Relaxed structures: SnSi4C5

A uniaxial stress strained SnSi4C5 along [010]. Positive strain is tensile. Indices refer to the conventional cell of the ordered crystal (Cm). The atoms and the rest of the lattice relaxed, so that the only stress is the imposed one.

SnSi4C5 (Cm), -1% uniaxial strain along [010], relaxed in PBEsol:
{"group": "Cm", "cell": {"a": 10.525, "b": 3.135, "c": 7.79, "beta": 119.25}, "sites": [["C", "2a", 0.105, 0.5, 0.3957], ["C", "2a", 0.1938, 0, 0.77], ["C", "2a", 0.3217, 0.5, 0.236], ["C", "2a", 0.4045, 0, 0.6078], ["C", "2a", 0.4776, 0.5, 0.9951], ["Si", "2a", 0.0043, 0, 0.2546], ["Si", "2a", 0.096, 0.5, 0.635], ["Si", "2a", 0.306, 0.5, 0.463], ["Si", "2a", 0.3926, 0, 0.8437], ["Sn", "2a", 0.1985, 0, 0.0491]]}

SnSi4C5 (Cm), -0.5% uniaxial strain along [010], relaxed in PBEsol:
{"group": "Cm", "cell": {"a": 10.523, "b": 3.15, "c": 7.786, "beta": 119.36}, "sites": [["C", "2a", 0.0225, 0, 0.0051], ["C", "2a", 0.0956, 0.5, 0.3924], ["C", "2a", 0.1784, 0, 0.7641], ["C", "2a", 0.3063, 0.5, 0.2301], ["C", "2a", 0.3951, 0, 0.6044], ["Si", "2a", 0.1074, 0.5, 0.1562], ["Si", "2a", 0.1939, 0, 0.5368], ["Si", "2a", 0.404, 0, 0.3649], ["Si", "2a", 0.4956, 0.5, 0.7453], ["Sn", "2a", 0.3013, 0.5, 0.9506]]}

SnSi4C5 (Cm), +0.5% uniaxial strain along [010], relaxed in PBEsol:
{"group": "Cm", "cell": {"a": 10.52, "b": 3.182, "c": 7.778, "beta": 119.57}, "sites": [["C", "2a", 0.1047, 0.5, 0.3954], ["C", "2a", 0.1933, 0, 0.7695], ["C", "2a", 0.3214, 0.5, 0.2356], ["C", "2a", 0.4043, 0, 0.6074], ["C", "2a", 0.4773, 0.5, 0.9945], ["Si", "2a", 0.0047, 0, 0.2549], ["Si", "2a", 0.0961, 0.5, 0.6354], ["Si", "2a", 0.3063, 0.5, 0.4635], ["Si", "2a", 0.3927, 0, 0.8439], ["Sn", "2a", 0.1992, 0, 0.05]]}

SnSi4C5 (Cm), +1% uniaxial strain along [010], relaxed in PBEsol:
{"group": "Cm", "cell": {"a": 10.518, "b": 3.198, "c": 7.774, "beta": 119.68}, "sites": [["C", "2a", 0.0228, 0, 0.0057], ["C", "2a", 0.0958, 0.5, 0.3928], ["C", "2a", 0.1786, 0, 0.7645], ["C", "2a", 0.3068, 0.5, 0.2307], ["C", "2a", 0.3954, 0, 0.6047], ["Si", "2a", 0.1073, 0.5, 0.156], ["Si", "2a", 0.1936, 0, 0.5364], ["Si", "2a", 0.4038, 0, 0.3645], ["Si", "2a", 0.4952, 0.5, 0.745], ["Sn", "2a", 0.3006, 0.5, 0.9497]]}

SnSi4C5 (Cm), +1% uniaxial strain along [010], other dimensions held, relaxed in PBEsol:
{"group": "Cm", "cell": {"a": 10.522, "b": 3.198, "c": 7.782, "beta": 119.45}, "sites": [["C", "2a", 0.0227, 0, 0.0057], ["C", "2a", 0.0958, 0.5, 0.3929], ["C", "2a", 0.1787, 0, 0.7646], ["C", "2a", 0.3067, 0.5, 0.2306], ["C", "2a", 0.3954, 0, 0.6047], ["Si", "2a", 0.1072, 0.5, 0.156], ["Si", "2a", 0.1937, 0, 0.5365], ["Si", "2a", 0.4038, 0, 0.3644], ["Si", "2a", 0.4953, 0.5, 0.7451], ["Sn", "2a", 0.3005, 0.5, 0.9496]]}
